Relaxed structures: Ta2Nb2BC

Films of Ta2Nb2BC with (10-10) faces were cut to different thicknesses. Each has the bulk's composition, and bare surfaces. Indices refer to the conventional cell of the ordered crystal (P-3m1). The in-plane lattice was held at the bulk's, and all atoms relaxed.

The (10-10) surface of Ta2Nb2BC (P-3m1), 5.4 Å film, relaxed in LDA (Quantum ESPRESSO):
12
Lattice="3.1005 0 0 0 9.8924 0 0 0 17.4818" pbc="T T F"
Nb 0 9.278 6.48
Ta 0 6.652 7.119
C 1.55 5.159 7.355
B 1.55 8.306 7.909
Nb 1.55 1.015 8.003
Ta 0 3.819 8.05
Ta 1.55 6.074 9.432
Nb 0 8.877 9.479
B 0 1.587 9.573
C 0 4.734 10.127
Ta 1.55 3.24 10.363
Nb 1.55 0.615 11.002

The (10-10) surface of Ta2Nb2BC (P-3m1), 8.1 Å film, relaxed in LDA (Quantum ESPRESSO):
18
Lattice="3.1005 0 0 0 9.8924 0 0 0 20.1709" pbc="T T F"
Nb 0 1.376 6.731
Ta 0 6.357 6.836
B 1.55 9.835 7.189
C 1.55 5.047 7.329
Ta 0 3.855 8.227
Nb 0 8.674 8.289
Nb 1.55 1.322 9.135
Ta 1.55 6.231 9.285
B 0 0 10.085
C 0 4.946 10.085
Ta 1.55 3.661 10.886
Nb 1.55 8.571 11.036
Nb 0 1.218 11.882
Ta 0 6.038 11.944
C 1.55 4.845 12.842
B 1.55 0.058 12.982
Ta 0 3.535 13.335
Nb 0 8.517 13.44

The (10-10) surface of Ta2Nb2BC (P-3m1), 10.8 Å film, relaxed in LDA (Quantum ESPRESSO):
24
Lattice="3.1005 0 0 0 9.8924 0 0 0 22.86" pbc="T T F"
Nb 0 1.43 6.761
Ta 0 6.357 6.821
B 1.55 9.869 7.169
C 1.55 5.06 7.342
Nb 0 8.695 8.242
Ta 0 3.881 8.25
Nb 1.55 1.341 9.118
Ta 1.55 6.258 9.28
B 0 0.01 10.084
C 0 4.984 10.111
Ta 1.55 3.726 10.935
Nb 1.55 8.599 10.987
Nb 0 1.294 11.873
Ta 0 6.166 11.925
C 1.55 4.908 12.749
B 1.55 9.883 12.776
Ta 0 3.635 13.58
Nb 0 8.552 13.742
Nb 1.55 1.197 14.618
Ta 1.55 6.012 14.61
C 0 4.833 15.518
B 0 0.024 15.691
Ta 1.55 3.535 16.039
Nb 1.55 8.463 16.099
